Relaxed structures: Ta3MoAsP3

One point defect at a time was put into Ta3MoAsP3: Ta vacancy (next to 2 As and 4 P); As interstitial. The perfect cell has 24 atoms. Its lattice was held, and the atoms relaxed.

A neutral Ta vacancy (next to 2 As and 4 P) in Ta3MoAsP3 (Amm2), 24-atom cell, relaxed in r2SCAN:
23
Lattice="3.2968 -3.3347 -5.7671 -3.2968 3.3347 -5.7671 3.2968 6.6694 0" pbc="T T T"
Ta 0.009 3.348 -9.608
Ta 3.295 3.365 -9.626
Mo 3.283 6.654 -9.579
P 1.658 1.639 -8.664
P 1.653 8.304 -8.661
P 1.668 -1.616 -8.643
P 1.636 5.048 -8.635
Ta 3.273 -1.63 -6.761
Ta 0.027 5.041 -6.763
Ta 0.016 1.612 -6.749
Ta 3.294 1.578 -6.744
P 1.668 -0.031 -5.753
As 1.689 3.393 -5.755
As 4.897 3.404 -5.759
P -1.645 6.651 -5.765
P 1.622 6.656 -5.775
As -1.644 3.32 -5.749
Mo 0.009 3.3 -3.811
Mo 3.303 3.315 -3.765
Ta 3.289 6.676 -3.835
P 1.648 1.673 -2.897
P 1.634 4.988 -2.902
Ta 3.281 4.959 -0.977

A neutral Ta vacancy (next to 2 As and 4 P) in Ta3MoAsP3 (Amm2), 24-atom cell, relaxed in PBEsol:
23
Lattice="3.2973 -3.2994 -5.7096 -3.2973 3.2994 -5.7096 3.2973 6.5988 0" pbc="T T T"
Ta 0.008 3.313 -9.514
Mo 3.277 6.588 -9.488
P 1.657 1.618 -8.586
P 1.652 8.219 -8.571
P 1.65 -1.595 -8.544
P 1.656 4.991 -8.535
Ta 3.282 -1.615 -6.692
Ta 0.023 1.6 -6.68
Ta 3.289 1.555 -6.679
Ta 0.019 4.989 -6.694
P 1.651 -0.047 -5.699
As -1.643 3.282 -5.687
As 1.709 3.375 -5.707
As 4.876 3.383 -5.715
P -1.646 6.583 -5.704
P 1.639 6.576 -5.728
Mo 0.011 3.265 -3.775
Ta 0.005 6.621 -3.823
Ta 3.285 6.607 -3.794
Mo 3.307 3.279 -3.723
P 1.649 1.658 -2.872
P 1.636 4.928 -2.872
Ta 3.279 4.91 -0.962

A neutral As interstitial in Ta3MoAsP3 (Amm2), 24-atom cell, relaxed in r2SCAN:
25
Lattice="3.2968 -3.3347 -5.7671 -3.2968 3.3347 -5.7671 3.2968 6.6694 0" pbc="T T T"
Ta 3.264 3.335 -9.59
Mo 3.239 6.599 -9.469
P 1.605 4.971 -8.651
P 1.61 1.682 -8.624
P 4.919 4.988 -8.624
Ta 3.289 -1.541 -6.765
Ta -0.058 1.541 -6.765
Ta 3.265 1.619 -6.767
Ta -0.054 5.118 -6.764
Ta 3.263 5.05 -6.767
Ta -0.011 8.22 -6.764
P 1.616 0 -5.776
As 1.585 3.346 -5.791
As 4.944 3.323 -5.791
P 4.917 0.025 -5.749
P 1.611 6.645 -5.749
As -1.681 3.335 -5.399
Ta 3.257 -0.01 -3.889
Mo 3.264 3.335 -3.852
Ta 3.271 6.679 -3.889
Mo -0.007 3.405 -3.702
P 1.622 1.935 -3.066
P 4.907 4.734 -3.066
P 1.627 5.033 -2.884
As 1.616 0 -1.932

A neutral As interstitial in Ta3MoAsP3 (Amm2), 24-atom cell, relaxed in PBEsol:
25
Lattice="3.2973 -3.2994 -5.7096 -3.2973 3.2994 -5.7096 3.2973 6.5988 0" pbc="T T T"
Ta 3.265 3.299 -9.493
Mo 3.239 6.524 -9.369
P 1.599 4.917 -8.565
P 1.605 1.663 -8.538
P 4.925 4.935 -8.538
Ta 3.292 -1.531 -6.699
Ta -0.06 1.531 -6.699
Ta 3.266 1.609 -6.698
Ta 3.263 4.989 -6.698
Ta -0.056 5.057 -6.698
Ta -0.009 8.14 -6.698
P 1.616 0 -5.725
P 4.92 0.028 -5.692
As 1.578 3.31 -5.73
As 4.952 3.289 -5.73
P 1.61 6.571 -5.692
As -1.681 3.3 -5.33
Ta 3.258 -0.011 -3.851
Ta 3.271 6.61 -3.851
Mo 3.265 3.299 -3.82
Mo -0.007 3.374 -3.659
P 1.623 1.92 -3.046
P 4.907 4.679 -3.046
P 1.633 4.981 -2.855
As 1.616 0 -1.912
